Tetragonal Ti2TaCr from first principles

Ti2TaCr was derived from Ti2TaFe (P4/mmm) by replacing Fe by Cr.

The geometry is from r2SCAN (VASP, 450 eV cutoff) under symmetry constraints. Single-point runs followed with RPA@r2SCAN (VASP). Values from PBEsol (VASP) and the machine-learned potential MACE-MPA-0 follow a separate relaxation.

Computing times, on virtual CPUs of a shared Intel Xeon server
Method | k-points | One run
r2SCAN (VASP) | 14×14×6 | not given
r2SCAN (GPAW) | 14×14×6 | 2.7 min on 6 CPUs
PBEsol (VASP) | 14×14×6 | not given
MS1 (VASP) | 14×14×6 | not given
RPA@r2SCAN (VASP) | n/a | not given
MACE-MPA-0 | n/a | under 1 s on 1 CPU
One run is the wall time to compute the 4-atom cell from scratch, at fixed geometry with those k-points, plus any analysis of its bands, orbitals and charges, which differs between methods. The RPA's time for a cell covers about twenty starts of its program, on the primitive cell and several k-meshes, which count as one run.

The properties listed below are for a state with no moment on Cr. The RPA's numerical error is about 5 meV per atom in a crystal with a clear gap and 15 in one without, or at times three times that, so it doesn't resolve smaller differences. Its formation energies count from magnetic elements whose own energies can be 0.1 to 0.2 eV per atom off. The Fermi velocity is from interpolated bands, which at times puts it 10 to 20% too low. The density of states is a broadened average over interpolated bands, and can be 20% or more from the value at the Fermi level itself.

The crystal is tetragonal (P4/mmm). Its primitive cell in extended XYZ format, in Å:
4
Lattice="3.0311 0 0 0 3.0311 0 0 0 6.836" pbc="T T T"
Ti 0 0 1.968
Ti 0 0 4.868
Cr 1.516 1.516 3.418
Ta 1.516 1.516 0

Property | r2SCAN | PBEsol | RPA@r2SCAN | MACE-MPA-0
Formation energy (eV/atom) | 0.159 | 0.075 | 0.113 | 0.062
Volume per atom (Å³) | 15.70 | 15.22 | n/a | 15.62
Bulk modulus (GPa) | n/a | n/a | n/a | 152
Density of states at E_F (states/eV per atom) | 1.35 | 1.42 | n/a | n/a
Mean Fermi velocity (10⁵ m/s) | 3.2 | 3.3 | n/a | n/a

It has no band gap in r2SCAN, and the states at the Fermi level are mainly Cr d and Ti d.

At 0 K, MACE-MPA-0 finds no imaginary vibration in a supercell of 16 atoms. In r2SCAN it is unstable against its elements.